In2AlGa5Sb2As6 (Fmm2)

In2AlGa5Sb2As6 was built from InAl3PAs3 (Pmm2; itself made from AlAs by substitution) by replacing P by Sb, then replacing 83.3% of the Al by Ga in an ordered pattern.

Method
VASP relaxed the cell in HSE06, with PBE PAW potentials (Al, Ga_d, As, In_d, Sb_GW), a 450 eV cutoff, Gaussian smearing of 0.02 eV, 25% exact exchange screened at 0.2 1/Å, and energies, forces and stresses corrected to twice the k-points along each axis by r2SCAN's change. A copy was also relaxed with r2SCAN (VASP).

Computing times, on virtual CPUs of a shared Intel Xeon server
Method | k-points | One run
HSE06 (VASP) | 2×2×2 | 5.2 min on 16 CPUs
r2SCAN (VASP) | 4×4×4 | 3.5 min on 6 CPUs
mBEEF (VASP) | 4×4×4 | 2.9 min on 8 CPUs
One run is the wall time to compute the 16-atom cell from scratch, at fixed geometry with those k-points, plus any analysis of its bands, orbitals and charges, which differs between methods. Semilocal runs correct the energies, forces and stresses of HSE06 (VASP) for a coarse k-mesh, and a single run's time leaves them out.

Spin-orbit coupling is left out of the properties listed below, though the crystal holds Sb. The HSE06 k-mesh is coarse, which can put its gap about 0.1 eV off.

Structure
data_In2AlGa5Sb2As6
_symmetry_space_group_name_H-M 'Fmm2'
_symmetry_Int_Tables_number 42
_cell_length_a 8.336
_cell_length_b 8.34
_cell_length_c 23.709
_cell_angle_alpha 90
_cell_angle_beta 90
_cell_angle_gamma 90
loop_
_atom_site_label
_atom_site_fract_x
_atom_site_fract_y
_atom_site_fract_z
Ga1 0 0 0.006
Al1 0 0 0.5075
Ga2 0.25 0.25 0.1231
Ga3 0.25 0.25 0.3726
Sb1 0.249 0 0.4395
As1 0 0.2493 0.0647
As2 0.2502 0 0.1807
As3 0 0.2499 0.3148
In1 0 0 0.7478
In2 0 0 0.2477

Properties
Band gap (eV): HSE06 gives 0.74, r2SCAN gives 0.39
Formation energy (eV/atom): HSE06 gives −0.376, r2SCAN gives −0.366
Volume per atom (Å³): HSE06 gives 25.76, r2SCAN gives 25.68

In HSE06 the gap is direct in this ordered cell; the valence edge is mainly Sb p and As p; the conduction edge is mainly Ga s and As s. Local-orbital LDA in the program SIESTA disagrees on the band gap, giving 0.00 eV. PBEsol in the program VASP disagrees on the band gap, giving 0.00 eV. The tight-binding model GFN1-xTB has no result, as it failed a test of convergence.

Stability
At 0 K, the machine-learned potential PET-OMat-S finds no imaginary vibration in a supercell of 64 atoms. Its HSE06 energy of mixing from InAl3SbAs3 and InGa3SbAs3 in the Pmm2 structure is +5 meV/atom.